In5N4P (I-4m2)

This crystal was derived from Al5N4P (I-4m2; itself made from AlN by substitution) by replacing Al by In.

How was it computed?
We optimised the atoms and lattice with plane-wave r2SCAN in VASP, keeping the symmetry. For comparison we relaxed it with PBEsol (VASP), the machine-learned potential MACE-MPA-0 and vdW-DF2 (VASP).

Computing times, on virtual CPUs of a shared Intel Xeon server
Method | k-points | One run
r2SCAN (VASP) | 8×8×8 | 4 min on 4 CPUs
PBEsol (VASP) | 8×8×8 | 6.9 min on 2 CPUs
vdW-DF2 (VASP) | 8×8×8 | 4.9 min on 4 CPUs
MS2 (VASP) | 8×8×8 | 9.6 min on 2 CPUs
HSE06 (VASP) | 5×5×5 | 53 min on 16 CPUs
MACE-MPA-0 | n/a | under 1 s on 1 CPU
One run is the wall time to compute the 10-atom cell from scratch, at fixed geometry with those k-points, plus any analysis of its bands, orbitals and charges, which differs between methods.

The formation energy's elemental references include orthorhombic P. vdW-DF2 is the second nonlocal van der Waals functional, made for molecules. The density of states is a broadened average over interpolated bands, and can be 20% or more from the value at the Fermi level itself.

Where are the atoms?
The crystal is tetragonal (I-4m2). Its primitive cell in POSCAR format:
In5N4P
1.0
0 -3.683 0
-3.683 0 0
1.8415 -1.8415 -12.8008
N In P
4 5 1
Direct
0.3618 0.1382 0.2765
0.1382 0.3618 0.7235
0.5461 0.9539 0.9079
0.9539 0.5461 0.0921
0.9081 0.0919 0.1839
0.3146 0.6854 0.3707
0.6854 0.3146 0.6293
0.0919 0.9081 0.8161
0.5 0.5 0
0.75 0.75 0.5

What is known of its stability?
At 0 K, MACE-MPA-0 finds no imaginary vibration in a supercell of 40 atoms.

What does the calculation predict?
Property | r2SCAN | PBEsol | MACE-MPA-0 | vdW-DF2
Formation energy (eV/atom) | −0.079 | 0.022 | 0.062 | 0.138
Volume per atom (Å³) | 17.36 | 17.20 | 17.86 | 19.11
Bulk modulus (GPa) | n/a | n/a | 96 | n/a
Density of states at E_F (states/eV per atom) | 0.09 | 0.12 | n/a | 0.13

It has no band gap in r2SCAN.